Relaxed structures: BTe3O3F15

Biaxial strain was applied to BTe3O3F15 in the (0001) plane. Positive strain is tensile. The atoms and the rest of the lattice relaxed, so that the only stress is the imposed one.

BTe3O3F15 (P63/m), relaxed in HSE06+D3 (VASP):
{"group": "P6_3/m", "cell": {"a": 9.166, "c": 9.033}, "sites": [["B", "2c", "1/3", "2/3", 0.25], ["F", "6h", 0.132, 0.8316, 0.75], ["F", "12i", 0.1065, 0.8015, 0.1052], ["F", "12i", 0.1201, 0.5156, 0.6084], ["O", "6h", 0.1612, 0.5781, 0.25], ["Te", "6h", 0.0028, 0.3564, 0.75]]}

BTe3O3F15 (P63/m), relaxed in rVV10 (our DFT code):
{"group": "P6_3/m", "cell": {"a": 9.14, "c": 8.77}, "sites": [["B", "2c", "1/3", "2/3", 0.25], ["F", "6h", 0.1231, 0.8209, 0.75], ["F", "12i", 0.1041, 0.8026, 0.0966], ["F", "12i", 0.1295, 0.5246, 0.6005], ["O", "6h", 0.1592, 0.5694, 0.25], ["Te", "6h", 0.0086, 0.36, 0.75]]}

BTe3O3F15 (P63/m), relaxed in r2SCAN+D3(BJ) (our DFT code):
{"group": "P6_3/m", "cell": {"a": 9.072, "c": 8.723}, "sites": [["B", "2c", "1/3", "2/3", 0.25], ["F", "6h", 0.1286, 0.8253, 0.75], ["F", "12i", 0.104, 0.7995, 0.0993], ["F", "12i", 0.1264, 0.5224, 0.603], ["O", "6h", 0.1594, 0.5719, 0.25], ["Te", "6h", 0.007, 0.3606, 0.75]]}

BTe3O3F15 (P63/m), -3% biaxial strain in the (0001) plane, relaxed in HSE06+D3 (VASP):
{"group": "P6_3/m", "cell": {"a": 8.891, "c": 9.085}, "sites": [["B", "2c", "1/3", "2/3", 0.25], ["F", "6h", 0.1186, 0.8181, 0.75], ["F", "12i", 0.1014, 0.8058, 0.1059], ["F", "12i", 0.1294, 0.5196, 0.6081], ["O", "6h", 0.1566, 0.574, 0.25], ["Te", "6h", 0.0105, 0.3567, 0.75]]}

BTe3O3F15 (P63/m), -3% biaxial strain in the (0001) plane, relaxed in rVV10 (our DFT code):
{"group": "P6_3/m", "cell": {"a": 8.866, "c": 8.853}, "sites": [["B", "2c", "1/3", "2/3", 0.25], ["F", "6h", 0.1102, 0.8084, 0.75], ["F", "12i", 0.1006, 0.8078, 0.0979], ["F", "12i", 0.1366, 0.5273, 0.6002], ["O", "6h", 0.1548, 0.5649, 0.25], ["Te", "6h", 0.0151, 0.3595, 0.75]]}

BTe3O3F15 (P63/m), -3% biaxial strain in the (0001) plane, relaxed in r2SCAN+D3(BJ) (our DFT code):
{"group": "P6_3/m", "cell": {"a": 8.8, "c": 8.791}, "sites": [["B", "2c", "1/3", "2/3", 0.25], ["F", "6h", 0.1151, 0.8123, 0.75], ["F", "12i", 0.1001, 0.8049, 0.1004], ["F", "12i", 0.1343, 0.5253, 0.6026], ["O", "6h", 0.1548, 0.5677, 0.25], ["Te", "6h", 0.0139, 0.36, 0.75]]}

BTe3O3F15 (P63/m), -1.5% biaxial strain in the (0001) plane, relaxed in HSE06+D3 (VASP):
{"group": "P6_3/m", "cell": {"a": 9.029, "c": 9.048}, "sites": [["B", "2c", "1/3", "2/3", 0.25], ["F", "6h", 0.1256, 0.8252, 0.75], ["F", "12i", 0.104, 0.8031, 0.1053], ["F", "12i", 0.1251, 0.5181, 0.6082], ["O", "6h", 0.1589, 0.5757, 0.25], ["Te", "6h", 0.0067, 0.357, 0.75]]}

BTe3O3F15 (P63/m), -1.5% biaxial strain in the (0001) plane, relaxed in rVV10 (our DFT code):
{"group": "P6_3/m", "cell": {"a": 9.003, "c": 8.804}, "sites": [["B", "2c", "1/3", "2/3", 0.25], ["F", "6h", 0.1165, 0.8146, 0.75], ["F", "12i", 0.1023, 0.8052, 0.0971], ["F", "12i", 0.1334, 0.5261, 0.6003], ["O", "6h", 0.157, 0.5673, 0.25], ["Te", "6h", 0.012, 0.3598, 0.75]]}

BTe3O3F15 (P63/m), -1.5% biaxial strain in the (0001) plane, relaxed in r2SCAN+D3(BJ) (our DFT code):
{"group": "P6_3/m", "cell": {"a": 8.936, "c": 8.749}, "sites": [["B", "2c", "1/3", "2/3", 0.25], ["F", "6h", 0.1219, 0.819, 0.75], ["F", "12i", 0.102, 0.8019, 0.0997], ["F", "12i", 0.1307, 0.5241, 0.6028], ["O", "6h", 0.1571, 0.5697, 0.25], ["Te", "6h", 0.0105, 0.3605, 0.75]]}

BTe3O3F15 (P63/m), +1.5% biaxial strain in the (0001) plane, relaxed in HSE06+D3 (VASP):
{"group": "P6_3/m", "cell": {"a": 9.304, "c": 9.026}, "sites": [["B", "2c", "1/3", "2/3", 0.25], ["F", "6h", 0.1387, 0.8384, 0.75], ["F", "12i", 0.1091, 0.7997, 0.105], ["F", "12i", 0.1148, 0.5131, 0.6086], ["O", "6h", 0.1636, 0.5801, 0.25], ["Te", "6h", 0.0014, 0.6441, 0.25]]}

BTe3O3F15 (P63/m), +1.5% biaxial strain in the (0001) plane, relaxed in rVV10 (our DFT code):
{"group": "P6_3/m", "cell": {"a": 9.277, "c": 8.752}, "sites": [["B", "2c", "1/3", "2/3", 0.25], ["F", "6h", 0.1299, 0.8275, 0.75], ["F", "12i", 0.1062, 0.8001, 0.0962], ["F", "12i", 0.1251, 0.5228, 0.6008], ["O", "6h", 0.1615, 0.5714, 0.25], ["Te", "6h", 0.0049, 0.36, 0.75]]}

BTe3O3F15 (P63/m), +1.5% biaxial strain in the (0001) plane, relaxed in r2SCAN+D3(BJ) (our DFT code):
{"group": "P6_3/m", "cell": {"a": 9.208, "c": 8.72}, "sites": [["B", "2c", "1/3", "2/3", 0.25], ["F", "6h", 0.1356, 0.8318, 0.75], ["F", "12i", 0.1062, 0.7971, 0.0992], ["F", "12i", 0.1216, 0.5205, 0.6034], ["O", "6h", 0.1617, 0.5738, 0.25], ["Te", "6h", 0.0032, 0.3606, 0.75]]}

BTe3O3F15 (P63/m), +3% biaxial strain in the (0001) plane, relaxed in HSE06+D3 (VASP):
{"group": "P6_3/m", "cell": {"a": 9.441, "c": 9.032}, "sites": [["B", "2c", "1/3", "2/3", 0.25], ["F", "6h", 0.1448, 0.8458, 0.75], ["F", "12i", 0.1092, 0.5095, 0.609], ["F", "12i", 0.1125, 0.7988, 0.1051], ["O", "6h", 0.1659, 0.5824, 0.25], ["Te", "6h", 0.006, 0.6455, 0.25]]}

BTe3O3F15 (P63/m), +3% biaxial strain in the (0001) plane, relaxed in rVV10 (our DFT code):
{"group": "P6_3/m", "cell": {"a": 9.414, "c": 8.749}, "sites": [["B", "2c", "1/3", "2/3", 0.25], ["F", "6h", 0.1367, 0.8343, 0.75], ["F", "12i", 0.1088, 0.798, 0.096], ["F", "12i", 0.1202, 0.5204, 0.6012], ["O", "6h", 0.1638, 0.5732, 0.25], ["Te", "6h", 0.0009, 0.3598, 0.75]]}

BTe3O3F15 (P63/m), +3% biaxial strain in the (0001) plane, relaxed in r2SCAN+D3(BJ) (our DFT code):
{"group": "P6_3/m", "cell": {"a": 9.344, "c": 8.729}, "sites": [["B", "2c", "1/3", "2/3", 0.25], ["F", "6h", 0.1422, 0.8388, 0.75], ["F", "12i", 0.109, 0.7953, 0.0992], ["F", "12i", 0.1164, 0.5178, 0.6039], ["O", "6h", 0.164, 0.5757, 0.25], ["Te", "6h", 0.0011, 0.64, 0.25]]}

BTe3O3F15 (P63/m), +3% biaxial strain in the (0001) plane, other dimensions held, relaxed in HSE06+D3 (VASP):
{"group": "P6_3/m", "cell": {"a": 9.441, "c": 9.023}, "sites": [["B", "2c", "1/3", "2/3", 0.25], ["F", "6h", 0.1446, 0.8461, 0.75], ["F", "12i", 0.1092, 0.5092, 0.6089], ["F", "12i", 0.1127, 0.799, 0.105], ["O", "6h", 0.1659, 0.5826, 0.25], ["Te", "6h", 0.0061, 0.6458, 0.25]]}

BTe3O3F15 (P63/m), +3% biaxial strain in the (0001) plane, other dimensions held, relaxed in rVV10 (our DFT code):
{"group": "P6_3/m", "cell": {"a": 9.414, "c": 8.77}, "sites": [["B", "2c", "1/3", "2/3", 0.25], ["F", "6h", 0.1368, 0.8343, 0.75], ["F", "12i", 0.1089, 0.7979, 0.0964], ["F", "12i", 0.12, 0.5204, 0.6015], ["O", "6h", 0.1638, 0.5731, 0.25], ["Te", "6h", 0.0008, 0.3598, 0.75]]}

BTe3O3F15 (P63/m), +3% biaxial strain in the (0001) plane, other dimensions held, relaxed in r2SCAN+D3(BJ) (our DFT code):
{"group": "P6_3/m", "cell": {"a": 9.344, "c": 8.727}, "sites": [["B", "2c", "1/3", "2/3", 0.25], ["F", "6h", 0.1422, 0.8388, 0.75], ["F", "12i", 0.109, 0.7953, 0.0992], ["F", "12i", 0.1163, 0.5177, 0.6039], ["O", "6h", 0.164, 0.5757, 0.25], ["Te", "6h", 0.0011, 0.6401, 0.25]]}
